Relaxed structures: CuZn2P2O8

One point defect at a time was put into CuZn2P2O8: O vacancy (site 3 of 4); Zn vacancy. The perfect cell has 26 atoms. Its lattice was held, and the atoms relaxed.

CuZn2P2O8 (P-1), spin-polarized, relaxed in r2SCAN:
{"group": "P-1", "cell": {"a": 4.861, "b": 5.207, "c": 6.483, "alpha": 71.49, "beta": 86.68, "gamma": 67.84}, "sites": [["Cu", "1a", 0, 0, 0], ["O", "2i", 0.1452, 0.6662, 0.6593], ["O", "2i", 0.2338, 0.225, 0.9915], ["O", "2i", 0.3358, 0.6379, 0.1727], ["O", "2i", 0.401, 0.1556, 0.6329], ["P", "2i", 0.3579, 0.3556, 0.7742], ["Zn", "2i", 0.2817, 0.2492, 0.3092]]}

A neutral O vacancy (site 3 of 4) in CuZn2P2O8 (P-1), 26-atom cell, spin-polarized, relaxed in r2SCAN:
25
Lattice="-2.8949 4.8226 0.0612 -1.5395 -2.7994 6.1234 5.2869 2.0207 6.1046" pbc="T T T"
O -1.861 3.413 1.071
O 0.076 2.207 2.112
O 2.564 2.022 3.856
O -2.392 2.069 3.945
O 0.298 -0.249 4.059
Zn -1.578 0.256 4.204
Zn 0.45 4.985 4.335
P 2.807 3.288 4.716
P -2.071 3.321 4.811
O -0.565 3.444 5.088
O 2.016 3.126 6.043
Cu -1.503 -2.754 6.126
O 3.749 1.009 6.135
O -2.797 3.119 6.184
O -1.031 0.92 6.273
Cu 0.654 1.832 6.256
P 2.784 0.88 7.384
P -1.879 0.702 7.551
Zn 2.273 3.938 8.037
Zn 0.363 -1.189 8.134
O 0.331 4.399 8.147
O 3.083 2.095 8.327
O -1.662 1.91 8.489
O 0.795 1.744 10.128
O 2.792 0.641 11.149

A neutral O vacancy (site 3 of 4) in CuZn2P2O8 (P-1), 26-atom cell, spin-polarized, relaxed in PBEsol:
25
Lattice="-2.8862 4.8226 0.068 -1.5491 -2.7995 6.1389 5.282 2.0357 6.1173" pbc="T T T"
O -1.848 3.413 1.052
O 0.087 2.222 2.127
O 2.575 2.011 3.859
O -2.403 2.076 3.943
O 0.229 -0.238 4.032
Zn -1.62 0.274 4.243
Zn 0.447 4.99 4.349
P 2.792 3.277 4.739
P -2.09 3.349 4.805
O -0.593 3.513 5.084
Cu -1.503 -2.738 6.135
O 1.979 3.094 6.064
O 3.777 1.024 6.152
O -2.8 3.125 6.198
O -1 0.938 6.291
Cu 0.768 1.658 6.37
P 2.803 0.91 7.4
P -1.871 0.719 7.566
Zn 2.275 3.972 8.039
Zn 0.351 -1.179 8.141
O 0.333 4.425 8.18
O 3.058 2.131 8.353
O -1.669 1.936 8.507
O 0.771 1.741 10.166
O 2.772 0.664 11.197

A neutral O vacancy (site 3 of 4) in CuZn2P2O8 (P-1), 26-atom cell, spin-polarized, relaxed in HSE06:
25
Lattice="-2.8971 4.8358 0.0635 -1.5721 -2.824 6.1976 5.289 2.0274 6.1459" pbc="T T T"
O -1.845 3.425 1.078
O 0.092 2.224 2.111
O 2.579 2.015 3.888
O -2.401 2.059 4.005
O 0.26 -0.284 4.134
Zn -1.621 0.219 4.224
Zn 0.438 4.978 4.387
P 2.806 3.28 4.748
P -2.098 3.304 4.88
O -0.596 3.445 5.151
O 2.012 3.12 6.069
Cu -1.53 -2.779 6.195
O 3.749 1.033 6.189
O -2.823 3.097 6.248
Cu 0.639 1.844 6.31
O -1.042 0.927 6.375
P 2.77 0.909 7.424
P -1.9 0.696 7.635
Zn 2.27 3.974 8.102
Zn 0.336 -1.219 8.232
O 0.327 4.45 8.194
O 3.061 2.12 8.378
O -1.709 1.891 8.591
O 0.747 1.702 10.235
O 2.753 0.623 11.251

A neutral Zn vacancy in CuZn2P2O8 (P-1), 26-atom cell, spin-polarized, relaxed in r2SCAN:
25
Lattice="-2.8949 4.8226 0.0612 -1.5395 -2.7994 6.1234 5.2869 2.0207 6.1046" pbc="T T T"
O -1.964 3.638 0.98
O -0.481 2.036 1.76
O -2.307 1.997 3.96
O 2.473 2.029 3.968
O 0.408 -0.327 4.054
Zn 0.419 5.115 4.147
Zn -1.493 0.174 4.236
P -2.066 3.235 4.849
P 2.747 3.266 4.78
O -0.532 3.362 5.2
Cu -1.53 -2.647 6.195
O -1.064 0.917 6.188
O 3.792 1.112 6.2
Cu 0.455 2.032 6.191
O -2.858 3.092 6.166
O 1.96 3.125 6.16
O 1.468 0.691 7.007
P -1.941 0.694 7.486
P 2.943 0.81 7.49
Zn 2.537 3.91 8.061
O 0.555 4.354 8.183
O -1.47 1.696 8.479
O 3.085 1.988 8.464
O 0.772 1.773 10.285
O 2.75 0.64 11.24

A neutral Zn vacancy in CuZn2P2O8 (P-1), 26-atom cell, spin-polarized, relaxed in PBEsol:
25
Lattice="-2.8862 4.8226 0.068 -1.5491 -2.7995 6.1389 5.282 2.0357 6.1173" pbc="T T T"
O -1.968 3.64 0.981
O -0.484 2.047 1.775
O -2.309 1.984 3.975
O 2.472 2.01 3.985
O 0.386 -0.332 4.052
Zn 0.409 5.089 4.179
Zn -1.506 0.167 4.256
P 2.743 3.258 4.796
P -2.071 3.231 4.867
O -0.529 3.377 5.215
Cu -1.54 -2.64 6.204
O -1.061 0.923 6.204
O 3.787 1.138 6.199
Cu 0.453 2.041 6.208
O -2.85 3.089 6.201
O 1.955 3.135 6.185
O 1.466 0.696 7.022
P -1.948 0.713 7.507
P 2.947 0.837 7.504
Zn 2.551 3.938 8.077
O 0.577 4.38 8.214
O -1.474 1.726 8.5
O 3.085 2.022 8.485
O 0.752 1.763 10.295
O 2.743 0.661 11.272
